Relaxed structures: VW2Si6

Films of VW2Si6 with (110) faces were cut to different thicknesses. Each has the bulk's composition, and bare surfaces. The in-plane lattice was held at the bulk's, and all atoms relaxed.

VW2Si6 (I4/mmm), relaxed in PBEsol:
{"group": "I4/mmm", "cell": {"a": 3.173, "c": 23.386}, "sites": [["Si", "4e", 0, 0, 0.1086], ["Si", "4e", 0, 0, 0.2215], ["Si", "4e", 0, 0, 0.4471], ["V", "2a", 0, 0, 0], ["W", "4e", 0, 0, 0.3338]]}

VW2Si6 (I4/mmm), relaxed in r2SCAN+SOC:
{"group": "I4/mmm", "cell": {"a": 3.181, "c": 23.351}, "sites": [["Si", "4e", 0, 0, 0.1087], ["Si", "4e", 0, 0, 0.2215], ["Si", "4e", 0, 0, 0.4471], ["V", "2a", 0, 0, 0], ["W", "4e", 0, 0, 0.3337]]}

The (110) surface of VW2Si6 (I4/mmm), 4.5 Å film, relaxed in r2SCAN:
18
Lattice="11.8943 -0.008 0 -0.8479 4.4185 0 0 0 15.2449" pbc="T T F"
Si 6.399 1.228 6.39
Si 8.947 1.717 6.391
Si 2.099 2.694 6.391
Si 4.648 3.183 6.39
V -0.424 2.209 6.532
Si 1.211 0.232 6.554
Si 9.835 4.178 6.554
W 3.806 0.73 6.694
W 7.241 3.68 6.694
W 7.665 1.471 8.551
W 3.382 2.94 8.551
V 0 0 8.712
Si 10.259 1.969 8.691
Si 0.787 2.442 8.691
Si 2.523 0.484 8.853
Si 5.072 0.973 8.855
Si 5.975 3.437 8.855
Si 8.523 3.926 8.853

The (110) surface of VW2Si6 (I4/mmm), 4.5 Å film, relaxed in PBEsol:
18
Lattice="11.9065 0.0003 0 -0.8457 4.407 0 0 0 15.2449" pbc="T T F"
Si 6.38 1.224 6.38
Si 8.981 1.723 6.379
Si 2.08 2.684 6.379
Si 4.681 3.183 6.38
V -0.423 2.204 6.543
Si 1.216 0.233 6.554
Si 9.845 4.174 6.554
W 3.811 0.731 6.721
W 7.25 3.676 6.721
W 7.673 1.473 8.524
W 3.388 2.935 8.524
V 0 0 8.702
Si 10.268 1.97 8.69
Si 0.793 2.437 8.69
Si 2.503 0.48 8.866
Si 5.104 0.979 8.865
Si 5.957 3.428 8.865
Si 8.558 3.927 8.866

The (110) surface of VW2Si6 (I4/mmm), 4.5 Å film, relaxed in r2SCAN+SOC:
18
Lattice="11.8905 -0.0086 0 -0.8479 4.4183 0 0 0 15.2449" pbc="T T F"
Si 6.399 1.228 6.391
Si 8.946 1.717 6.395
Si 2.097 2.693 6.395
Si 4.644 3.182 6.391
Si 1.21 0.232 6.544
V -0.424 2.209 6.545
Si 9.833 4.178 6.544
W 3.806 0.73 6.689
W 7.237 3.679 6.689
W 7.661 1.47 8.556
W 3.382 2.94 8.556
V 0 0 8.7
Si 10.257 1.968 8.701
Si 0.786 2.441 8.701
Si 2.521 0.484 8.85
Si 8.522 3.926 8.85
Si 5.068 0.973 8.854
Si 5.975 3.437 8.854

The (110) surface of VW2Si6 (I4/mmm), 6.7 Å film, relaxed in r2SCAN:
27
Lattice="11.8943 -0.008 0 -0.8479 4.4185 0 0 0 17.4897" pbc="T T F"
Si 6.418 1.232 6.398
Si 4.628 3.179 6.398
Si 1.213 0.233 6.546
Si 8.919 1.712 6.462
Si 2.127 2.699 6.462
Si 9.833 4.178 6.546
W 3.819 0.733 6.612
V -0.424 2.209 6.584
W 7.227 3.678 6.612
V 0 0 8.745
Si 2.535 0.486 8.745
Si 5.093 0.977 8.745
W 7.661 1.47 8.745
Si 10.252 1.967 8.745
Si 0.795 2.443 8.745
W 3.385 2.94 8.745
Si 5.953 3.433 8.745
Si 8.511 3.924 8.745
Si 1.213 0.233 10.943
W 3.819 0.733 10.877
V -0.424 2.209 10.906
W 7.227 3.678 10.877
Si 9.833 4.178 10.943
Si 8.919 1.712 11.027
Si 2.127 2.699 11.027
Si 6.418 1.232 11.091
Si 4.628 3.179 11.091

The (110) surface of VW2Si6 (I4/mmm), 6.7 Å film, relaxed in PBEsol:
27
Lattice="11.9065 0.0003 0 -0.8457 4.407 0 0 0 17.4897" pbc="T T F"
Si 6.416 1.231 6.409
Si 4.644 3.176 6.409
Si 1.216 0.233 6.544
Si 8.941 1.716 6.472
Si 2.12 2.692 6.472
Si 9.845 4.174 6.544
W 3.823 0.734 6.62
V -0.423 2.204 6.593
W 7.237 3.674 6.62
V 0 0 8.745
Si 2.53 0.485 8.745
Si 5.103 0.979 8.745
W 7.669 1.472 8.745
Si 10.268 1.971 8.745
Si 0.792 2.437 8.745
W 3.391 2.935 8.745
Si 5.958 3.428 8.745
Si 8.531 3.922 8.745
Si 1.216 0.233 10.946
W 3.823 0.734 10.87
V -0.423 2.204 10.896
W 7.237 3.674 10.87
Si 9.845 4.174 10.946
Si 8.941 1.716 11.018
Si 2.12 2.692 11.018
Si 6.416 1.231 11.081
Si 4.644 3.176 11.081

The (110) surface of VW2Si6 (I4/mmm), 6.7 Å film, relaxed in r2SCAN+SOC:
27
Lattice="11.8905 -0.0086 0 -0.8479 4.4183 0 0 0 17.4897" pbc="T T F"
Si 6.416 1.231 6.401
Si 4.626 3.178 6.401
Si 1.212 0.233 6.542
Si 8.918 1.711 6.462
Si 2.124 2.698 6.462
Si 9.831 4.177 6.542
W 3.819 0.733 6.611
V -0.424 2.209 6.586
W 7.223 3.677 6.611
V 0 0 8.745
Si 2.531 0.486 8.745
Si 5.091 0.977 8.745
W 7.657 1.47 8.745
Si 10.249 1.967 8.745
Si 0.794 2.443 8.745
W 3.385 2.94 8.745
Si 5.951 3.433 8.745
Si 8.511 3.924 8.745
Si 1.212 0.233 10.948
W 3.819 0.733 10.878
V -0.424 2.209 10.903
W 7.223 3.677 10.878
Si 9.831 4.177 10.948
Si 8.918 1.711 11.028
Si 2.124 2.698 11.028
Si 6.416 1.231 11.088
Si 4.626 3.178 11.088

The (110) surface of VW2Si6 (I4/mmm), 9.0 Å film, relaxed in r2SCAN:
36
Lattice="11.8943 -0.008 0 -0.8479 4.4185 0 0 0 19.7346" pbc="T T F"
Si 6.433 1.235 6.395
Si 4.613 3.176 6.395
Si 1.209 0.232 6.537
Si 8.931 1.714 6.463
Si 2.115 2.697 6.463
Si 9.838 4.179 6.537
W 3.81 0.731 6.594
V -0.424 2.209 6.57
W 7.236 3.679 6.594
Si 2.512 0.482 8.738
Si 5.092 0.977 8.711
W 7.656 1.469 8.743
Si 10.253 1.968 8.739
Si 0.794 2.443 8.739
W 3.39 2.941 8.743
Si 5.954 3.433 8.711
Si 8.535 3.928 8.738
V 0 0 8.758
Si 1.218 0.234 10.996
W 3.814 0.732 10.991
Si 6.378 1.224 11.024
Si 8.959 1.719 10.996
V -0.424 2.209 10.976
Si 2.088 2.691 10.996
Si 4.669 3.187 11.024
W 7.232 3.679 10.991
Si 9.829 4.177 10.996
W 7.66 1.47 13.14
W 3.386 2.941 13.14
V 0 0 13.165
Si 10.262 1.969 13.197
Si 0.785 2.441 13.197
Si 2.539 0.487 13.272
Si 5.037 0.967 13.339
Si 6.009 3.444 13.339
Si 8.507 3.923 13.272

The (110) surface of VW2Si6 (I4/mmm), 9.0 Å film, relaxed in PBEsol:
36
Lattice="11.9065 0.0003 0 -0.8457 4.407 0 0 0 19.7346" pbc="T T F"
Si 6.431 1.234 6.4
Si 4.63 3.173 6.4
Si 1.21 0.232 6.535
Si 8.947 1.717 6.474
Si 2.113 2.69 6.474
Si 9.851 4.175 6.535
W 3.816 0.732 6.601
V -0.423 2.204 6.588
W 7.245 3.675 6.601
Si 2.511 0.482 8.742
Si 5.1 0.979 8.714
Si 10.265 1.97 8.743
Si 0.795 2.437 8.743
Si 5.961 3.429 8.714
Si 8.55 3.925 8.742
V 0 0 8.759
W 7.665 1.471 8.75
W 3.396 2.936 8.75
Si 1.218 0.234 10.992
W 3.818 0.733 10.985
Si 6.383 1.225 11.021
Si 8.972 1.722 10.993
V -0.423 2.204 10.976
Si 2.088 2.685 10.993
Si 4.677 3.182 11.021
W 7.242 3.675 10.985
Si 9.843 4.174 10.992
V 0 0 13.147
W 7.668 1.471 13.133
W 3.393 2.936 13.133
Si 10.274 1.972 13.2
Si 0.787 2.436 13.2
Si 2.536 0.487 13.26
Si 5.053 0.97 13.335
Si 6.008 3.438 13.335
Si 8.524 3.921 13.26

The (110) surface of VW2Si6 (I4/mmm), 9.0 Å film, relaxed in r2SCAN+SOC:
36
Lattice="11.8905 -0.0086 0 -0.8479 4.4183 0 0 0 19.7346" pbc="T T F"
Si 6.431 1.234 6.396
Si 4.612 3.176 6.396
Si 1.206 0.231 6.532
Si 8.928 1.713 6.461
Si 2.114 2.696 6.461
Si 9.837 4.178 6.532
W 3.811 0.731 6.593
V -0.424 2.209 6.572
W 7.232 3.678 6.593
Si 2.509 0.482 8.739
Si 5.09 0.977 8.713
W 7.653 1.469 8.742
Si 10.25 1.967 8.738
Si 0.793 2.443 8.738
W 3.39 2.941 8.742
Si 5.953 3.433 8.713
Si 8.533 3.928 8.739
V 0 0 8.757
Si 1.217 0.233 10.996
W 3.814 0.732 10.992
Si 6.377 1.224 11.022
Si 8.957 1.719 10.996
V -0.424 2.209 10.977
Si 2.085 2.691 10.996
Si 4.666 3.186 11.022
W 7.229 3.678 10.992
Si 9.826 4.176 10.996
W 7.656 1.469 13.141
W 3.387 2.94 13.141
V 0 0 13.163
Si 10.261 1.969 13.203
Si 0.782 2.441 13.203
Si 2.538 0.487 13.273
Si 5.036 0.966 13.338
Si 6.007 3.443 13.338
Si 8.504 3.923 13.273
